Relaxed structures: Ga2NP

A uniaxial stress strained Ga2NP along [11-20]. Positive strain is tensile. Indices refer to the conventional cell of the ordered crystal (P3m1). The atoms and the rest of the lattice relaxed, so that the only stress is the imposed one.

Ga2NP (P3m1), -1.5% uniaxial strain along [11-20], relaxed in PBE (VASP):
{"group": "Cm", "cell": {"a": 6.194, "b": 3.505, "c": 17.668, "beta": 90.03}, "sites": [["Ga", "2a", 0.0009, 0, 0.8053], ["Ga", "2a", 0.3322, 0, 0.3283], ["Ga", "2a", 0.3338, 0, 0.9945], ["Ga", "2a", 0.3342, 0, 0.6619], ["Ga", "2a", 0.4982, 0.5, 0.1849], ["Ga", "2a", 0.4985, 0.5, 0.5191], ["N", "2a", 0.0008, 0, 0.6934], ["N", "2a", 0.3319, 0, 0.2162], ["N", "2a", 0.3321, 0, 0.5507], ["P", "2a", 0.0028, 0, 0.3843], ["P", "2a", 0.0034, 0, 0.0498], ["P", "2a", 0.3314, 0, 0.8616]]}

Ga2NP (P3m1), -0.75% uniaxial strain along [11-20], relaxed in PBE (VASP):
{"group": "Cm", "cell": {"a": 6.181, "b": 3.531, "c": 17.648, "beta": 90.01}, "sites": [["Ga", "2a", 0.0005, 0, 0.8054], ["Ga", "2a", 0.3324, 0, 0.3284], ["Ga", "2a", 0.3336, 0, 0.9946], ["Ga", "2a", 0.3339, 0, 0.662], ["Ga", "2a", 0.499, 0.5, 0.1849], ["Ga", "2a", 0.4994, 0.5, 0.5193], ["N", "2a", 0.0005, 0, 0.6933], ["N", "2a", 0.3325, 0, 0.2162], ["N", "2a", 0.3328, 0, 0.5506], ["P", "2a", 0.0014, 0, 0.3842], ["P", "2a", 0.0017, 0, 0.0496], ["P", "2a", 0.3323, 0, 0.8615]]}

Ga2NP (P3m1), +0.75% uniaxial strain along [11-20], relaxed in PBE (VASP):
{"group": "Cm", "cell": {"a": 6.147, "b": 3.585, "c": 17.611, "beta": 90.0}, "sites": [["Ga", "2a", 0.0005, 0, 0.8056], ["Ga", "2a", 0.1656, 0.5, 0.3286], ["Ga", "2a", 0.1669, 0.5, 0.9949], ["Ga", "2a", 0.1672, 0.5, 0.662], ["Ga", "2a", 0.499, 0.5, 0.1851], ["Ga", "2a", 0.4994, 0.5, 0.5193], ["N", "2a", 0.0005, 0, 0.6932], ["N", "2a", 0.1658, 0.5, 0.2161], ["N", "2a", 0.1662, 0.5, 0.5505], ["P", "2a", 0.0014, 0, 0.384], ["P", "2a", 0.0017, 0, 0.0494], ["P", "2a", 0.1657, 0.5, 0.8613]]}

Ga2NP (P3m1), +1.5% uniaxial strain along [11-20], relaxed in PBE (VASP) (doubtful):
{"group": "Cm", "cell": {"a": 6.135, "b": 3.611, "c": 17.587, "beta": 90.03}, "sites": [["Ga", "2a", 0.0009, 0, 0.8057], ["Ga", "2a", 0.1655, 0.5, 0.3287], ["Ga", "2a", 0.1671, 0.5, 0.995], ["Ga", "2a", 0.1675, 0.5, 0.6621], ["Ga", "2a", 0.4982, 0.5, 0.185], ["Ga", "2a", 0.4985, 0.5, 0.5194], ["N", "2a", 0.0007, 0, 0.6932], ["N", "2a", 0.1653, 0.5, 0.2161], ["N", "2a", 0.1654, 0.5, 0.5505], ["P", "2a", 0.0027, 0, 0.3839], ["P", "2a", 0.0034, 0, 0.0492], ["P", "2a", 0.1647, 0.5, 0.8611]]}

Ga2NP (P3m1), +1.5% uniaxial strain along [11-20], other dimensions held, relaxed in PBE (VASP):
{"group": "Cm", "cell": {"a": 6.163, "b": 3.611, "c": 17.637, "beta": 90.0}, "sites": [["Ga", "2a", 0.0005, 0, 0.1943], ["Ga", "2a", 0.1656, 0.5, 0.6713], ["Ga", "2a", 0.167, 0.5, 0.005], ["Ga", "2a", 0.1674, 0.5, 0.338], ["Ga", "2a", 0.4986, 0.5, 0.8149], ["Ga", "2a", 0.499, 0.5, 0.4806], ["N", "2a", 0.0005, 0, 0.3067], ["N", "2a", 0.1657, 0.5, 0.7838], ["N", "2a", 0.166, 0.5, 0.4494], ["P", "2a", 0.0021, 0, 0.6162], ["P", "2a", 0.0025, 0, 0.9509], ["P", "2a", 0.1651, 0.5, 0.1389]]}
